Relaxed structures: SrCaNi4Sn2

The amount of Zn in SrCaNi4Sn2 was varied, by putting it in place of one Sn atom in cells of 32 and 16 atoms. In each cell the atoms and the lattice relaxed.

SrCaNi4Sn2 (P-6m2), relaxed in HSE06:
{"group": "P-6m2", "cell": {"a": 4.342, "c": 10.073}, "sites": [["Ca", "1b", 0, 0, 0.5], ["Ni", "2g", 0, 0, 0.2241], ["Ni", "2i", "2/3", "1/3", 0.2939], ["Sn", "2h", "1/3", "2/3", 0.2597], ["Sr", "1e", "2/3", "1/3", 0]]}

Zn substituting for Sn in SrCaNi4Sn2 (P-6m2), 12.5% Zn, relaxed in r2SCAN:
{"group": "P3m1", "cell": {"a": 8.624, "c": 10.135}, "sites": [["Ca", "1b", "1/3", "2/3", 0.5007], ["Ca", "3d", 0.328, 0.164, 0.4999], ["Ni", "1b", "1/3", "2/3", 0.2251], ["Ni", "1b", "1/3", "2/3", 0.7734], ["Ni", "1c", "2/3", "1/3", 0.2937], ["Ni", "1c", "2/3", "1/3", 0.7078], ["Ni", "3d", 0.1617, 0.3234, 0.2888], ["Ni", "3d", 0.1666, 0.3332, 0.707], ["Ni", "3d", 0.3237, 0.1618, 0.2296], ["Ni", "3d", 0.3335, 0.1668, 0.7744], ["Sn", "1a", 0, 0, 0.7414], ["Sn", "3d", 0, 0.5, 0.74], ["Sn", "3d", 0.0001, 0.5, 0.2596], ["Sr", "1c", "2/3", "1/3", 0.9992], ["Sr", "3d", 0.1652, 0.3303, 0.0003], ["Zn", "1a", 0, 0, 0.2597]]}

Zn substituting for Sn in SrCaNi4Sn2 (P-6m2), 12.5% Zn, relaxed in PBEsol:
{"group": "P3m1", "cell": {"a": 8.581, "c": 9.99}, "sites": [["Ca", "1b", "1/3", "2/3", 0.5007], ["Ca", "3d", 0.3274, 0.1637, 0.4998], ["Ni", "1b", "1/3", "2/3", 0.2236], ["Ni", "1b", "1/3", "2/3", 0.7756], ["Ni", "1c", "2/3", "1/3", 0.295], ["Ni", "1c", "2/3", "1/3", 0.7056], ["Ni", "3d", 0.1619, 0.3238, 0.2906], ["Ni", "3d", 0.1666, 0.3332, 0.7054], ["Ni", "3d", 0.3241, 0.1621, 0.2275], ["Ni", "3d", 0.3336, 0.1668, 0.7763], ["Sn", "1a", 0, 0, 0.7416], ["Sn", "3d", 0.0001, 0.5, 0.26], ["Sn", "3d", 0.5, 0, 0.7397], ["Sr", "1c", "2/3", "1/3", 0.9991], ["Sr", "3d", 0.1651, 0.3301, 0.0005], ["Zn", "1a", 0, 0, 0.2597]]}

Zn substituting for Sn in SrCaNi4Sn2 (P-6m2), 12.5% Zn, relaxed in HSE06:
{"group": "P3m1", "cell": {"a": 8.646, "c": 10.067}, "sites": [["Ca", "1b", "1/3", "2/3", 0.5011], ["Ca", "3d", 0.3288, 0.1644, 0.5007], ["Ni", "1b", "1/3", "2/3", 0.2219], ["Ni", "1b", "1/3", "2/3", 0.7757], ["Ni", "1c", "2/3", "1/3", 0.2958], ["Ni", "1c", "2/3", "1/3", 0.7066], ["Ni", "3d", 0.163, 0.3261, 0.2907], ["Ni", "3d", 0.1666, 0.3332, 0.7055], ["Ni", "3d", 0.3264, 0.1632, 0.2267], ["Ni", "3d", 0.3335, 0.1667, 0.7769], ["Sn", "1a", 0, 0, 0.7413], ["Sn", "3d", 0, 0.5, 0.7399], ["Sn", "3d", 0.0001, 0.5001, 0.2598], ["Sr", "1c", "2/3", "1/3", 0.9987], ["Sr", "3d", 0.1654, 0.3309, 0.9995], ["Zn", "1a", 0, 0, 0.2596]]}

Zn substituting for Sn in SrCaNi4Sn2 (P-6m2), 25% Zn, relaxed in r2SCAN:
16
Lattice="4.2921 0 0 -2.146 3.7171 0 0 0 20.2123" pbc="T T T"
Sr 0 0 0.047
Ni 0 2.478 2.359
Zn 2.146 1.239 2.624
Ni 0 0 2.867
Ca 0 2.478 5.007
Ni 0 0 7.105
Sn 2.146 1.239 7.45
Ni 0 2.478 7.794
Sr 0 0 10.094
Ni 0 2.478 12.378
Sn 2.146 1.239 12.732
Ni 0 0 13.083
Ca 0 2.478 15.177
Ni 0 0 17.279
Sn 2.146 1.239 17.623
Ni 0 2.478 17.974

Zn substituting for Sn in SrCaNi4Sn2 (P-6m2), 25% Zn, relaxed in PBEsol:
16
Lattice="4.2714 0 0 -2.1357 3.6991 0 0 0 19.9089" pbc="T T T"
Sr 0 0 0.047
Ni 0 2.466 2.301
Zn 2.136 1.233 2.586
Ni 0 0 2.842
Ca 0 2.466 4.929
Ni 0 0 6.979
Sn 2.136 1.233 7.337
Ni 0 2.466 7.696
Sr 0 0 9.944
Ni 0 2.466 12.172
Sn 2.136 1.233 12.544
Ni 0 0 12.907
Ca 0 2.466 14.949
Ni 0 0 17.001
Sn 2.136 1.233 17.355
Ni 0 2.466 17.727

Zn substituting for Sn in SrCaNi4Sn2 (P-6m2), 25% Zn, relaxed in HSE06:
16
Lattice="4.3099 0 0 -2.155 3.7325 0 0 0 20.0204" pbc="T T T"
Sr 0 0 0.039
Ni 0 2.488 2.291
Zn 2.155 1.244 2.602
Ni 0 0 2.878
Ca 0 2.488 4.967
Ni 0 0 7.023
Sn 2.155 1.244 7.379
Ni 0 2.488 7.743
Sr 0 0 9.998
Ni 0 2.488 12.241
Sn 2.155 1.244 12.614
Ni 0 0 12.968
Ca 0 2.488 15.034
Ni 0 0 17.103
Sn 2.155 1.244 17.449
Ni 0 2.488 17.825
